Crystal record: Hf3TiO2 (C2/m)

This crystal was modelled from Zr2O (Pnnm) by replacing 75% of the Zr by Hf in an ordered pattern, then replacing Zr by Ti.

The geometry is from r2SCAN (500 eV cutoff) under symmetry constraints. Values from the hybrid HSE06, PBEsol and the machine-learned potential SevenNet-0 follow a separate relaxation.

Computing times, on virtual CPUs of a shared AMD EPYC server
Method | k-points | One run
r2SCAN | 7×7×7 | 2.2 min on 2 CPUs
PBEsol | 7×7×7 | 2.3 min on 1 CPU
r2SCAN+D3(BJ) | 7×7×7 | 63 s on 2 CPUs
HSE06 | 7×7×7 | 94 s on 16 CPUs
SevenNet-0 | n/a | under 1 s on 1 CPU
PBEsol+DMFT (w2dynamics) | 6×6×6 | not given
One run is the wall time to compute the 12-atom cell from scratch, at fixed geometry with those k-points, plus any analysis of its bands, orbitals and charges, which differs between methods. DMFT's k-points and times are for primitive cells, which can have fewer atoms, and one run covers its bands and all the iterations of its loop.

HSE06 tends to make a metal's bands too wide and its moments too large, so a GGA is often nearer to measurement. The density of states is a broadened average over interpolated bands, and can be 20% or more from the value at the Fermi level itself.

{"space_group": "C2/m (No. 12)", "abc_angstrom": [9.998, 6.195, 7.497], "angles": [90, 131.52, 90], "sites": [["O", "4g", 0, 0.2409, 0], ["O", "2d", 0, 0.5, 0.5], ["O", "2c", 0, 0, 0.5], ["Hf", "8j", 0.2868, 0.2516, 0.3379], ["Hf", "4i", 0.4436, 0, 0.153], ["Ti", "4i", 0.0492, 0, 0.8403]]}

Formation energy (eV/atom): r2SCAN gives −1.876, HSE06 gives −1.778, PBEsol gives −1.822, SevenNet-0 gives −1.678
Volume per atom (Å³): r2SCAN gives 14.49, HSE06 gives 14.49, PBEsol gives 14.20, SevenNet-0 gives 14.85
Bulk modulus (GPa): PBEsol gives 184, SevenNet-0 gives 113
Density of states within 0.4 eV of E_F (states/eV per atom): r2SCAN gives 0.38, HSE06 gives 0.26, PBEsol gives 0.43
Shear modulus (GPa): PBEsol gives 117, SevenNet-0 gives 47
Debye temperature from elasticity (K): PBEsol gives 425, SevenNet-0 gives 274

It has no band gap in r2SCAN, and the states at the Fermi level are mainly Hf d and Ti d. It has none in HSE06 either. Dynamical mean-field theory (PBEsol+DMFT in w2dynamics; U = 4.6 eV and J = 0.57 eV on Ti d; a static U of 8 eV on O p) describes the paramagnet at 600 K. Such results depend on U and J, and some true Mott insulators stay metals. The paramagnet is a Fermi liquid. It has a mass enhancement of 1.1 and no large unscreened d moment.

At 0 K, PBEsol finds no imaginary vibration at the zone centre, though SevenNet-0 finds it unstable, with imaginary vibration at the zone centre (down to 132i cm⁻¹).